Relaxed structures: Ba2HfS2Se2

Films of Ba2HfS2Se2 with (100) faces were cut to different thicknesses. Each has the bulk's composition, and bare surfaces. Indices refer to the conventional cell of the ordered crystal (I4/mmm). The in-plane lattice was held at the bulk's, and all atoms relaxed.

The (100) surface of Ba2HfS2Se2 (I4/mmm), 4.9 Å film, relaxed in HSE06:
14
Lattice="16.4072 0 0 0 4.96 0 0 0 15.4591" pbc="T T F"
S 0 0 6.118
S 8.204 0 6.58
Se 5.573 2.48 6.635
Se 10.834 2.48 6.635
Ba 2.358 2.48 6.792
Ba 14.049 2.48 6.792
Hf 8.204 2.48 6.961
Hf 0 0 8.498
Ba 5.845 0 8.667
Ba 10.562 0 8.667
Se 2.631 0 8.825
Se 13.777 0 8.825
S 0 2.48 8.879
S 8.204 2.48 9.341

The (100) surface of Ba2HfS2Se2 (I4/mmm), 4.9 Å film, relaxed in PBEsol:
14
Lattice="16.1704 0 0 0 4.9092 0 0 0 15.4591" pbc="T T F"
S 0 0 6.134
S 8.085 0 6.56
Se 5.471 2.455 6.644
Se 10.7 2.455 6.644
Ba 2.308 2.455 6.794
Ba 13.862 2.455 6.794
Hf 8.085 2.455 6.948
Hf 0 0 8.511
Ba 5.777 0 8.665
Ba 10.393 0 8.665
Se 2.614 0 8.815
Se 13.556 0 8.815
S 0 2.455 8.899
S 8.085 2.455 9.325

The (100) surface of Ba2HfS2Se2 (I4/mmm), 4.9 Å film, relaxed in r2SCAN:
14
Lattice="16.442 0 0 0 4.9614 0 0 0 15.4591" pbc="T T F"
S 0 0 6.109
S 8.221 0 6.588
Se 5.588 2.481 6.638
Se 10.854 2.481 6.638
Ba 2.367 2.481 6.774
Ba 14.074 2.481 6.774
Hf 8.221 2.481 6.968
Hf 0 0 8.491
Ba 5.853 0 8.685
Ba 10.588 0 8.685
Se 2.633 0 8.821
Se 13.809 0 8.821
S 0 2.481 8.872
S 8.221 2.481 9.35

The (100) surface of Ba2HfS2Se2 (I4/mmm), 7.4 Å film, relaxed in HSE06:
21
Lattice="16.4072 0 0 0 4.96 0 0 0 17.9182" pbc="T T F"
S 8.204 0 6.291
S 0 0 6.406
Se 5.532 2.48 6.604
Hf 8.204 2.48 6.581
Se 10.875 2.48 6.604
Ba 2.348 2.48 6.754
Ba 14.059 2.48 6.754
Hf 0 0 8.959
Se 2.699 0 8.959
Ba 5.987 0 8.959
Ba 10.42 0 8.959
Se 13.708 0 8.959
S 0 2.48 8.959
S 8.204 2.48 8.959
Ba 2.348 2.48 11.164
Ba 14.059 2.48 11.164
Se 5.532 2.48 11.314
Hf 8.204 2.48 11.337
Se 10.875 2.48 11.314
S 0 0 11.512
S 8.204 0 11.628

The (100) surface of Ba2HfS2Se2 (I4/mmm), 7.4 Å film, relaxed in PBEsol:
21
Lattice="16.1704 0 0 0 4.9092 0 0 0 17.9182" pbc="T T F"
S 8.085 0 6.293
S 0 0 6.417
Hf 8.085 2.455 6.601
Se 5.43 2.455 6.65
Se 10.74 2.455 6.65
Ba 2.293 2.455 6.781
Ba 13.877 2.455 6.781
Hf 0 0 8.959
Se 2.679 0 8.959
Ba 5.911 0 8.959
Ba 10.26 0 8.959
Se 13.491 0 8.959
S 0 2.455 8.959
S 8.085 2.455 8.959
Ba 2.293 2.455 11.137
Ba 13.877 2.455 11.137
Se 5.43 2.455 11.268
Hf 8.085 2.455 11.317
Se 10.74 2.455 11.268
S 0 0 11.501
S 8.085 0 11.626

The (100) surface of Ba2HfS2Se2 (I4/mmm), 7.4 Å film, relaxed in r2SCAN:
21
Lattice="16.442 0 0 0 4.9614 0 0 0 17.9182" pbc="T T F"
S 8.221 0 6.281
S 0 0 6.4
Se 5.544 2.481 6.602
Hf 8.221 2.481 6.583
Se 10.898 2.481 6.602
Ba 2.352 2.481 6.742
Ba 14.09 2.481 6.742
Hf 0 0 8.959
Se 2.703 0 8.959
Ba 5.992 0 8.959
Ba 10.45 0 8.959
Se 13.739 0 8.959
S 0 2.481 8.959
S 8.221 2.481 8.959
Ba 2.352 2.481 11.176
Ba 14.09 2.481 11.176
Se 5.544 2.481 11.316
Hf 8.221 2.481 11.335
Se 10.898 2.481 11.316
S 0 0 11.518
S 8.221 0 11.638

The (100) surface of Ba2HfS2Se2 (I4/mmm), 9.8 Å film, relaxed in HSE06:
28
Lattice="16.4072 0 0 0 4.96 0 0 0 20.3773" pbc="T T F"
S 0 0 6.281
S 8.204 0 6.368
Se 5.547 2.48 6.577
Se 10.86 2.48 6.577
Hf 8.204 2.48 6.682
Ba 2.382 2.48 6.815
Ba 14.025 2.48 6.815
Hf 0 0 8.721
Ba 5.965 0 8.781
Ba 10.442 0 8.781
Se 2.689 0 8.921
Se 13.718 0 8.921
S 0 2.48 8.965
S 8.204 2.48 9.048
S 0 0 11.329
S 8.204 0 11.412
Se 5.515 2.48 11.456
Se 10.893 2.48 11.456
Ba 2.238 2.48 11.596
Ba 14.169 2.48 11.596
Hf 8.204 2.48 11.656
Ba 5.822 0 13.562
Ba 10.585 0 13.562
Hf 0 0 13.696
Se 2.657 0 13.8
Se 13.75 0 13.8
S 0 2.48 14.009
S 8.204 2.48 14.097

The (100) surface of Ba2HfS2Se2 (I4/mmm), 9.8 Å film, relaxed in PBEsol:
28
Lattice="16.1704 0 0 0 4.9092 0 0 0 20.3773" pbc="T T F"
S 0 0 6.331
S 8.085 0 6.367
Se 5.443 2.455 6.631
Se 10.728 2.455 6.631
Hf 8.085 2.455 6.692
Ba 2.326 2.455 6.872
Ba 13.845 2.455 6.872
Hf 0 0 8.768
Ba 5.891 0 8.807
Ba 10.279 0 8.807
Se 2.671 0 8.964
Se 13.5 0 8.964
S 0 2.455 9.024
S 8.085 2.455 9.045
S 0 0 11.333
S 8.085 0 11.354
Se 5.415 2.455 11.413
Se 10.756 2.455 11.413
Ba 2.194 2.455 11.57
Hf 8.085 2.455 11.609
Ba 13.976 2.455 11.57
Ba 5.759 0 13.506
Ba 10.411 0 13.506
Hf 0 0 13.686
Se 2.643 0 13.746
Se 13.528 0 13.746
S 0 2.455 14.01
S 8.085 2.455 14.046

The (100) surface of Ba2HfS2Se2 (I4/mmm), 9.8 Å film, relaxed in r2SCAN:
28
Lattice="16.442 0 0 0 4.9614 0 0 0 20.3773" pbc="T T F"
S 0 0 6.283
S 8.221 0 6.359
Se 5.558 2.481 6.576
Se 10.884 2.481 6.576
Hf 8.221 2.481 6.679
Ba 2.389 2.481 6.802
Ba 14.053 2.481 6.802
Hf 0 0 8.728
Ba 5.975 0 8.795
Ba 10.467 0 8.795
Se 2.694 0 8.929
Se 13.748 0 8.929
S 0 2.481 8.963
S 8.221 2.481 9.043
S 0 0 11.334
S 8.221 0 11.414
Se 5.527 2.481 11.448
Se 10.915 2.481 11.448
Ba 2.246 2.481 11.583
Hf 8.221 2.481 11.649
Ba 14.196 2.481 11.583
Ba 5.832 0 13.575
Ba 10.61 0 13.575
Hf 0 0 13.699
Se 2.663 0 13.801
Se 13.779 0 13.801
S 0 2.481 14.019
S 8.221 2.481 14.094

The (100) surface of Ba2HfS2Se2 (I4/mmm), 12.3 Å film, relaxed in PBEsol:
35
Lattice="16.1704 0 0 0 4.9092 0 0 0 22.8364" pbc="T T F"
S 8.085 0 6.294
S 0 0 6.398
Hf 8.085 2.455 6.614
Se 5.438 2.455 6.66
Se 10.733 2.455 6.66
Ba 2.31 2.455 6.873
Ba 13.86 2.455 6.873
Hf 0 0 8.871
Ba 5.891 0 8.895
Ba 10.28 0 8.895
Se 2.675 0 8.996
Se 13.496 0 8.996
S 0 2.455 9.026
S 8.085 2.455 8.972
S 0 0 11.418
S 8.085 0 11.418
Ba 2.225 2.455 11.418
Se 5.411 2.455 11.418
Hf 8.085 2.455 11.418
Se 10.759 2.455 11.418
Ba 13.945 2.455 11.418
Se 2.675 0 13.84
Se 13.496 0 13.84
S 0 2.455 13.811
Ba 5.891 0 13.942
Ba 10.28 0 13.942
S 8.085 2.455 13.864
Hf 0 0 13.965
Ba 2.31 2.455 15.964
Ba 13.86 2.455 15.964
Se 5.438 2.455 16.176
Hf 8.085 2.455 16.222
Se 10.733 2.455 16.176
S 0 0 16.438
S 8.085 0 16.542
